Relaxed structures: Cu3SbSe4

In Cu3SbSe4, one Sb atom in 4 was replaced by Mg, Ga or Pt. All runs used one cell of 32 atoms, in which the atoms and the lattice relaxed.

Cu3SbSe4 (I-42m), relaxed in r2SCAN+D3(BJ):
{"group": "I-42m", "cell": {"a": 5.627, "c": 11.226}, "sites": [["Cu", "2a", 0, 0, 0], ["Cu", "4d", 0, 0.5, 0.25], ["Sb", "2b", 0, 0, 0.5], ["Se", "8i", 0.2336, 0.2336, 0.8662]]}

Mg substituting for Sb in Cu3SbSe4 (I-42m), 1 in 4, relaxed in r2SCAN:
{"group": "I-4m2", "cell": {"a": 7.963, "c": 22.559}, "sites": [["Cu", "4e", 0, 0, 0.247], ["Cu", "4f", 0, 0.5, 0.5025], ["Cu", "16j", 0.2459, 0.2536, 0.8764], ["Mg", "2a", 0, 0, 0], ["Sb", "2b", 0, 0, 0.5], ["Sb", "2c", 0, 0.5, 0.25], ["Sb", "2d", 0, 0.5, 0.75], ["Se", "8i", 0, 0.2297, 0.6846], ["Se", "8i", 0, 0.2363, 0.1807], ["Se", "8i", 0, 0.2608, 0.9345], ["Se", "8i", 0, 0.267, 0.4335]]}

Mg substituting for Sb in Cu3SbSe4 (I-42m), 1 in 4, relaxed in PBEsol:
{"group": "I-4m2", "cell": {"a": 7.915, "c": 22.319}, "sites": [["Cu", "4e", 0, 0, 0.247], ["Cu", "4f", 0, 0.5, 0.5023], ["Cu", "16j", 0.2462, 0.253, 0.6238], ["Mg", "2a", 0, 0, 0], ["Sb", "2b", 0, 0, 0.5], ["Sb", "2c", 0, 0.5, 0.25], ["Sb", "2d", 0, 0.5, 0.75], ["Se", "8i", 0, 0.2262, 0.6836], ["Se", "8i", 0, 0.233, 0.18], ["Se", "8i", 0, 0.2628, 0.9339], ["Se", "8i", 0, 0.2706, 0.4329]]}

Mg substituting for Sb in Cu3SbSe4 (I-42m), 1 in 4, relaxed in r2SCAN+D3(BJ):
{"group": "I-4m2", "cell": {"a": 7.913, "c": 22.418}, "sites": [["Cu", "4e", 0, 0, 0.2468], ["Cu", "4f", 0, 0.5, 0.5024], ["Cu", "16j", 0.246, 0.2539, 0.6237], ["Mg", "2a", 0, 0, 0], ["Sb", "2b", 0, 0, 0.5], ["Sb", "2c", 0, 0.5, 0.25], ["Sb", "2d", 0, 0.5, 0.75], ["Se", "8i", 0, 0.2291, 0.6846], ["Se", "8i", 0, 0.2361, 0.1806], ["Se", "8i", 0, 0.2607, 0.9345], ["Se", "8i", 0, 0.2674, 0.4335]]}

Mg substituting for Sb in Cu3SbSe4 (I-42m), 1 in 4, relaxed in HSE06:
{"group": "I-4m2", "cell": {"a": 7.972, "c": 22.786}, "sites": [["Cu", "4e", 0, 0, 0.2453], ["Cu", "4f", 0, 0.5, 0.5034], ["Cu", "16j", 0.244, 0.2551, 0.624], ["Mg", "2a", 0, 0, 0], ["Sb", "2b", 0, 0, 0.5], ["Sb", "2c", 0, 0.5, 0.25], ["Sb", "2d", 0, 0.5, 0.75], ["Se", "8i", 0, 0.235, 0.6872], ["Se", "8i", 0, 0.2446, 0.1815], ["Se", "8i", 0, 0.259, 0.9339], ["Se", "8i", 0, 0.2598, 0.4349]]}

Ga substituting for Sb in Cu3SbSe4 (I-42m), 1 in 4, relaxed in r2SCAN:
{"group": "I-4m2", "cell": {"a": 7.946, "c": 22.469}, "sites": [["Cu", "4e", 0, 0, 0.2502], ["Cu", "4f", 0, 0.5, 0.501], ["Cu", "16j", 0.2445, 0.2496, 0.8772], ["Ga", "2a", 0, 0, 0], ["Sb", "2b", 0, 0, 0.5], ["Sb", "2c", 0, 0.5, 0.25], ["Sb", "2d", 0, 0.5, 0.75], ["Se", "8i", 0, 0.2338, 0.1821], ["Se", "8i", 0, 0.2346, 0.6824], ["Se", "8i", 0, 0.2515, 0.9382], ["Se", "8i", 0, 0.2665, 0.4332]]}

Ga substituting for Sb in Cu3SbSe4 (I-42m), 1 in 4, relaxed in PBEsol:
{"group": "I-4m2", "cell": {"a": 7.891, "c": 22.271}, "sites": [["Cu", "4e", 0, 0, 0.2502], ["Cu", "4f", 0, 0.5, 0.5012], ["Cu", "16j", 0.2452, 0.25, 0.877], ["Ga", "2a", 0, 0, 0], ["Sb", "2b", 0, 0, 0.5], ["Sb", "2c", 0, 0.5, 0.25], ["Sb", "2d", 0, 0.5, 0.75], ["Se", "8i", 0, 0.2306, 0.1815], ["Se", "8i", 0, 0.2312, 0.6816], ["Se", "8i", 0, 0.2536, 0.9377], ["Se", "8i", 0, 0.2701, 0.4325]]}

Ga substituting for Sb in Cu3SbSe4 (I-42m), 1 in 4, relaxed in r2SCAN+D3(BJ):
{"group": "I-4m2", "cell": {"a": 7.896, "c": 22.33}, "sites": [["Cu", "4e", 0, 0, 0.2501], ["Cu", "4f", 0, 0.5, 0.501], ["Cu", "16j", 0.2445, 0.2499, 0.8771], ["Ga", "2a", 0, 0, 0], ["Sb", "2b", 0, 0, 0.5], ["Sb", "2c", 0, 0.5, 0.25], ["Sb", "2d", 0, 0.5, 0.75], ["Se", "8i", 0, 0.2335, 0.182], ["Se", "8i", 0, 0.2342, 0.6823], ["Se", "8i", 0, 0.2518, 0.9382], ["Se", "8i", 0, 0.2669, 0.4331]]}

Ga substituting for Sb in Cu3SbSe4 (I-42m), 1 in 4, relaxed in HSE06:
{"group": "I-4m2", "cell": {"a": 7.978, "c": 22.57}, "sites": [["Cu", "4e", 0, 0, 0.2488], ["Cu", "4f", 0, 0.5, 0.5022], ["Cu", "16j", 0.2435, 0.2514, 0.8772], ["Ga", "2a", 0, 0, 0], ["Sb", "2b", 0, 0, 0.5], ["Sb", "2c", 0, 0.5, 0.25], ["Sb", "2d", 0, 0.5, 0.75], ["Se", "8i", 0, 0.2399, 0.6846], ["Se", "8i", 0, 0.242, 0.1828], ["Se", "8i", 0, 0.2488, 0.9382], ["Se", "8i", 0, 0.2595, 0.4345]]}

Pt substituting for Sb in Cu3SbSe4 (I-42m), 1 in 4, relaxed in r2SCAN:
{"group": "I-4m2", "cell": {"a": 7.961, "c": 22.335}, "sites": [["Cu", "4e", 0, 0, 0.2512], ["Cu", "4f", 0, 0.5, 0.5029], ["Cu", "16j", 0.243, 0.2502, 0.8775], ["Pt", "2a", 0, 0, 0], ["Sb", "2b", 0, 0, 0.5], ["Sb", "2c", 0, 0.5, 0.25], ["Sb", "2d", 0, 0.5, 0.75], ["Se", "8i", 0, 0.2323, 0.1826], ["Se", "8i", 0, 0.2356, 0.6812], ["Se", "8i", 0, 0.2527, 0.9389], ["Se", "8i", 0, 0.2671, 0.4337]]}

Pt substituting for Sb in Cu3SbSe4 (I-42m), 1 in 4, relaxed in PBEsol:
{"group": "I-4m2", "cell": {"a": 7.899, "c": 22.174}, "sites": [["Cu", "4e", 0, 0, 0.252], ["Cu", "4f", 0, 0.5, 0.5036], ["Cu", "16j", 0.2446, 0.2492, 0.8773], ["Pt", "2a", 0, 0, 0], ["Sb", "2b", 0, 0, 0.5], ["Sb", "2c", 0, 0.5, 0.25], ["Sb", "2d", 0, 0.5, 0.75], ["Se", "8i", 0, 0.228, 0.1824], ["Se", "8i", 0, 0.2324, 0.6798], ["Se", "8i", 0, 0.2524, 0.9383], ["Se", "8i", 0, 0.2723, 0.4333]]}

Pt substituting for Sb in Cu3SbSe4 (I-42m), 1 in 4, relaxed in r2SCAN+D3(BJ):
{"group": "I-4m2", "cell": {"a": 7.915, "c": 22.184}, "sites": [["Cu", "4e", 0, 0, 0.2511], ["Cu", "4f", 0, 0.5, 0.5029], ["Cu", "16j", 0.2432, 0.2503, 0.8774], ["Pt", "2a", 0, 0, 0], ["Sb", "2b", 0, 0, 0.5], ["Sb", "2c", 0, 0.5, 0.25], ["Sb", "2d", 0, 0.5, 0.75], ["Se", "8i", 0, 0.232, 0.1825], ["Se", "8i", 0, 0.235, 0.6812], ["Se", "8i", 0, 0.2532, 0.9387], ["Se", "8i", 0, 0.2677, 0.4336]]}

Pt substituting for Sb in Cu3SbSe4 (I-42m), 1 in 4, relaxed in HSE06:
{"group": "I-4m2", "cell": {"a": 8.015, "c": 22.324}, "sites": [["Cu", "4e", 0, 0, 0.2498], ["Cu", "4f", 0, 0.5, 0.5009], ["Cu", "16j", 0.2404, 0.2519, 0.8775], ["Pt", "2a", 0, 0, 0], ["Sb", "2b", 0, 0, 0.5], ["Sb", "2c", 0, 0.5, 0.25], ["Sb", "2d", 0, 0.5, 0.75], ["Se", "8i", 0, 0.2414, 0.1833], ["Se", "8i", 0, 0.2431, 0.6834], ["Se", "8i", 0, 0.2515, 0.9408], ["Se", "8i", 0, 0.2571, 0.4339]]}
